Trigonal K2InSbI6 from first principles

This crystal was modelled from Rb2InBiI6 (R3) by replacing Rb by K, then replacing Bi by Sb.

Method
The geometry is from HSE06 (VASP, 450 eV cutoff) under symmetry constraints. Values from r2SCAN (VASP) and the machine-learned potential PET-OMAD-S follow a separate relaxation.

Computing times, on virtual CPUs of a shared Intel Xeon server
Method | k-points | One run
HSE06 (VASP) | 2×2×2 | not given
r2SCAN (VASP) | 4×4×4 | not given
rSCAN (VASP) | 4×4×4 | not given
TASK (GPAW) | 4×4×4 | 7.3 min on 2 CPUs
revM06 (VASP) | 2×2×2 | not given
PET-OMAD-S | n/a | under 1 s on 1 CPU
One run is the wall time to compute the 10-atom cell from scratch, at fixed geometry with those k-points, plus any analysis of its bands, orbitals and charges, which differs between methods. Semilocal runs correct the energies, forces and stresses of HSE06 (VASP) for a coarse k-mesh, and a single run's time leaves them out.

Spin-orbit coupling is left out of the properties listed below, though the crystal holds I and Sb. The formation energy's elemental references include the I2 molecule. The HSE06 k-mesh is coarse, which can put its gap about 0.05 eV off.

Structure
data_K2InSbI6
_symmetry_space_group_name_H-M 'R3'
_symmetry_Int_Tables_number 146
_cell_length_a 8.556
_cell_length_b 8.556
_cell_length_c 22.273
_cell_angle_alpha 90
_cell_angle_beta 90
_cell_angle_gamma 120
loop_
_atom_site_label
_atom_site_fract_x
_atom_site_fract_y
_atom_site_fract_z
K1 0 0 0.0089
K2 0 0 0.5018
In1 0 0 0.2123
I1 0.3492 0.0756 0.1176
I2 0.2848 0.3618 0.2925
Sb1 0 0 0.7077

Properties
Property | HSE06 | r2SCAN | PET-OMAD-S
Band gap (eV) | 1.37 | 0.92 | n/a
Formation energy (eV/atom) | −0.972 | −1.073 | −0.944
Volume per atom (Å³) | 47.06 | 46.24 | 44.06
Bulk modulus (GPa) | n/a | n/a | 11

In HSE06 the gap is direct; the valence edge is mainly I p and In s. revM06 typically makes a semiconductor's gap 1.3 eV too wide. The hybrid revM06 in the program VASP disagrees on the band gap, giving 2.74 eV. PBEsol in the program VASP disagrees on the band gap, giving 0.47 eV.

Stability
At 0 K, PET-OMAD-S finds no imaginary vibration in a supercell of 80 atoms.